Relaxed structures: CoZn

Biaxial strain was applied to CoZn in the (0001) plane. Positive strain is tensile. The atoms and the rest of the lattice relaxed, so that the only stress is the imposed one.

CoZn (P-6m2), spin-polarized, relaxed in PBE (Quantum ESPRESSO):
{"group": "P-6m2", "cell": {"a": 2.602, "c": 4.178}, "sites": [["Co", "1b", 0, 0, 0.5], ["Zn", "1e", "2/3", "1/3", 0]]}

CoZn (P-6m2), spin-polarized, relaxed in revPBE (SIESTA):
{"group": "P-6m2", "cell": {"a": 2.598, "c": 4.231}, "sites": [["Co", "1b", 0, 0, 0.5], ["Zn", "1e", "2/3", "1/3", 0]]}

CoZn (P-6m2), +0.75% biaxial strain in the (0001) plane, spin-polarized, relaxed in PBEsol (VASP):
{"group": "P-6m2", "cell": {"a": 2.577, "c": 4.08}, "sites": [["Co", "1b", 0, 0, 0.5], ["Zn", "1e", "2/3", "1/3", 0]]}

CoZn (P-6m2), +0.75% biaxial strain in the (0001) plane, spin-polarized, relaxed in PBE (Quantum ESPRESSO):
{"group": "P-6m2", "cell": {"a": 2.622, "c": 4.155}, "sites": [["Co", "1b", 0, 0, 0.5], ["Zn", "1e", "2/3", "1/3", 0]]}

CoZn (P-6m2), +1.5% biaxial strain in the (0001) plane, spin-polarized, relaxed in PBEsol (VASP):
{"group": "P-6m2", "cell": {"a": 2.596, "c": 4.061}, "sites": [["Co", "1b", 0, 0, 0.5], ["Zn", "1e", "2/3", "1/3", 0]]}

CoZn (P-6m2), +1.5% biaxial strain in the (0001) plane, spin-polarized, relaxed in PBE (Quantum ESPRESSO):
{"group": "P-6m2", "cell": {"a": 2.641, "c": 4.131}, "sites": [["Co", "1b", 0, 0, 0.5], ["Zn", "1e", "2/3", "1/3", 0]]}

CoZn (P-6m2), +2.25% biaxial strain in the (0001) plane, spin-polarized, relaxed in PBEsol (VASP) (doubtful):
{"group": "P-6m2", "cell": {"a": 2.615, "c": 4.042}, "sites": [["Co", "1b", 0, 0, 0.5], ["Zn", "1e", "2/3", "1/3", 0]]}

CoZn (P-6m2), +2.25% biaxial strain in the (0001) plane, spin-polarized, relaxed in PBE (Quantum ESPRESSO):
{"group": "P-6m2", "cell": {"a": 2.661, "c": 4.108}, "sites": [["Co", "1b", 0, 0, 0.5], ["Zn", "1e", "2/3", "1/3", 0]]}

CoZn (P-6m2), +2.25% biaxial strain in the (0001) plane, spin-polarized, relaxed in revPBE (SIESTA):
{"group": "P-6m2", "cell": {"a": 2.656, "c": 4.178}, "sites": [["Co", "1b", 0, 0, 0.5], ["Zn", "1e", "2/3", "1/3", 0]]}

CoZn (P-6m2), +2.25% biaxial strain in the (0001) plane, other dimensions held, spin-polarized, relaxed in PBEsol (VASP):
{"group": "P-6m2", "cell": {"a": 2.615, "c": 4.101}, "sites": [["Co", "1b", 0, 0, 0.5], ["Zn", "1e", "2/3", "1/3", 0]]}

CoZn (P-6m2), +2.25% biaxial strain in the (0001) plane, other dimensions held, spin-polarized, relaxed in PBE (Quantum ESPRESSO):
{"group": "P-6m2", "cell": {"a": 2.661, "c": 4.178}, "sites": [["Co", "1b", 0, 0, 0.5], ["Zn", "1e", "2/3", "1/3", 0]]}
